Trigonal Au5Ag2 from first principles

The starting structure is that of Au (Fm-3m), with 2/7 of the Au replaced by Ag in one ordered arrangement.

VASP relaxed the cell in PBE, with PBE PAW potentials (Ag, Au), a 450 eV cutoff, Gaussian smearing of 0.1 eV. A copy was also relaxed with the machine-learned potential PET-OMAD-S.

Computing times, on virtual CPUs of a shared server
Method | k-points | One run
PBE (VASP) | 13×13×13 | 4.4 min on 2 CPUs
r2SCAN+rVV10 (VASP) | 13×13×13 | 23 min on 4 CPUs
PET-OMAD-S | n/a | under 1 s on 1 CPU
One run is the wall time to compute the 7-atom cell from scratch, at fixed geometry with those k-points, plus any analysis of its bands, orbitals and charges, which differs between methods.

The density of states is a broadened average over interpolated bands, and can be 20% or more from the value at the Fermi level itself. The k-mesh alone can make changes of about 3% in the density of states, so its trend here is hardly resolved.

Method | Formation energy (eV/atom) | Volume per atom (Å³) | Bulk modulus (GPa) | Density of states at E_F (states/eV per atom)
PBE | −0.031 | 17.88 | n/a | 0.29
PET-OMAD-S | −0.023 | 16.83 | 147 | n/a

It has no band gap in PBE.

At 0 K, PET-OMAD-S finds no imaginary vibration in a supercell of 28 atoms.

The crystal is trigonal (R-3m). Its primitive cell in extended XYZ format, in Å:
7
Lattice="1.4591 -2.5272 0 2.9182 0 0 -1.4591 0.8424 16.9677" pbc="T T T"
Ag 0 0 14.551
Ag 2.918 -1.685 2.417
Au 0 0 0
Au 1.459 -0.842 12.154
Au 2.918 -1.685 9.703
Au 0 0 7.265
Au 1.459 -0.842 4.814